BaEuTi2O5 (I4mm)

This crystal was modelled from Ba2Ti2O5 (P4/mmm) by replacing 50% of the Ba by Eu in an ordered pattern.

We optimised the atoms and lattice with plane-wave PBEsol, keeping the symmetry. We then ran the hybrid HSE06 on the result.

Computing times, on virtual CPUs of a shared AMD EPYC server
Method | k-points | One run
PBEsol | 6×6×6 | 3 min on 1 CPU
r2SCAN | 6×6×6 | 2.2 min on 2 CPUs
HSE06 | 6×6×6 | 2.3 min on 16 CPUs
HSEsol | 6×6×6 | 2 min on 16 CPUs
One run is the wall time to compute the 18-atom cell from scratch, at fixed geometry with those k-points, plus any analysis of its bands, orbitals and charges, which differs between methods.

PBEsol: Without U the 4f levels lie too near the Fermi level. HSE06: An open 4f shell can settle in one of several states, which need not be the lowest. HSE06 tends to make a metal's bands too wide and its moments too large, so a GGA is often nearer to measurement. Bulk BaEuTi2O5 was computed with parallel spins. At its relaxed geometry under PBEsol, one antiparallel start ends within 15 meV per magnetic atom, so the true order is left open.

Property | PBEsol | HSE06
Formation energy (eV/atom) | −2.998 | n/a
Spin moment per atom (μB) | 0.75 | 0.79
Volume per atom (Å³) | 13.19 | n/a

It has no band gap in PBEsol, and the states at the Fermi level are mainly Eu f and Ti d. It has none in HSE06 or HSEsol either.

At 0 K, the machine-learned potential MACE-MPA-0 finds no imaginary vibration in a supercell of 72 atoms. Its PBEsol energy of mixing from Ba2Ti2O5 and Eu2Ti2O5 in the P4/mmm structure is +16 meV/atom.

{"space_group": "I4mm (No. 107)", "abc_angstrom": [5.563, 5.563, 15.344], "angles": [90, 90, 90], "sites": [["O", "4b", 0, 0.5, 0.4995], ["O", "8c", 0.2419, 0.2419, 0.1321], ["O", "8c", 0.2459, 0.2459, 0.3657], ["Ti", "4b", 0, 0.5, 0.1261], ["Ti", "4b", 0, 0.5, 0.3734], ["Eu", "2a", 0, 0, 0.0111], ["Ba", "2a", 0, 0, 0.4983], ["Eu", "2a", 0, 0, 0.2516], ["Ba", "2a", 0, 0, 0.7497]]}